Relaxed structures: CsRbO

Biaxial strain was applied to CsRbO in the (001) plane. Positive strain is tensile. The atoms and the rest of the lattice relaxed, so that the only stress is the imposed one.

CsRbO (F-43m), -0.5% biaxial strain in the (001) plane, relaxed in PBEsol (VASP):
{"group": "I-4m2", "cell": {"a": 4.85, "c": 6.902}, "sites": [["Cs", "2c", 0, 0.5, 0.25], ["O", "2a", 0, 0, 0], ["Rb", "2d", 0, 0.5, 0.75]]}

CsRbO (F-43m), -1% biaxial strain in the (001) plane, relaxed in PBEsol (VASP):
{"group": "I-4m2", "cell": {"a": 4.826, "c": 6.911}, "sites": [["Cs", "2c", 0, 0.5, 0.25], ["O", "2a", 0, 0, 0], ["Rb", "2d", 0, 0.5, 0.75]]}

CsRbO (F-43m), -1.5% biaxial strain in the (001) plane, relaxed in PBEsol (VASP):
{"group": "I-4m2", "cell": {"a": 4.802, "c": 6.92}, "sites": [["Cs", "2c", 0, 0.5, 0.25], ["O", "2a", 0, 0, 0], ["Rb", "2d", 0, 0.5, 0.75]]}

CsRbO (F-43m), -1.5% biaxial strain in the (001) plane, other dimensions held, relaxed in PBEsol (VASP):
{"group": "I-4m2", "cell": {"a": 4.802, "c": 6.894}, "sites": [["Cs", "2c", 0, 0.5, 0.25], ["O", "2a", 0, 0, 0], ["Rb", "2d", 0, 0.5, 0.75]]}
